Relaxed structures: Ca2SeTe

In Ca2SeTe, one Se atom in 7 was replaced by Cl or As. All runs used one cell of 28 atoms, in which the atoms and the lattice relaxed.

Ca2SeTe (R-3m), relaxed in PBE (VASP):
{"group": "R-3m", "cell": {"a": 4.364, "c": 21.481}, "sites": [["Ca", "6c", 0, 0, 0.2554], ["Se", "3a", 0, 0, 0], ["Te", "3b", 0, 0, 0.5]]}

Cl substituting for Se in Ca2SeTe (R-3m), 1 in 7, relaxed in PBE (VASP):
{"group": "R-3", "cell": {"a": 11.537, "c": 21.38}, "sites": [["Ca", "6c", 0, 0, 0.2559], ["Ca", "18f", 0.0474, 0.8099, 0.4114], ["Ca", "18f", 0.0508, 0.8023, 0.9202], ["Cl", "3a", 0, 0, 0], ["Se", "18f", 0.0484, 0.8084, 0.6666], ["Te", "3b", 0, 0, 0.5], ["Te", "18f", 0.0493, 0.8136, 0.1646]]}

As substituting for Se in Ca2SeTe (R-3m), 1 in 7, spin-polarized, relaxed in PBE (VASP):
{"group": "R-3", "cell": {"a": 11.569, "c": 21.423}, "sites": [["As", "3a", 0, 0, 0], ["Ca", "6c", 0, 0, 0.2554], ["Ca", "18f", 0.0472, 0.8093, 0.411], ["Ca", "18f", 0.0477, 0.8094, 0.9236], ["Se", "18f", 0.0457, 0.81, 0.6666], ["Te", "3b", 0, 0, 0.5], ["Te", "18f", 0.0472, 0.8094, 0.1665]]}
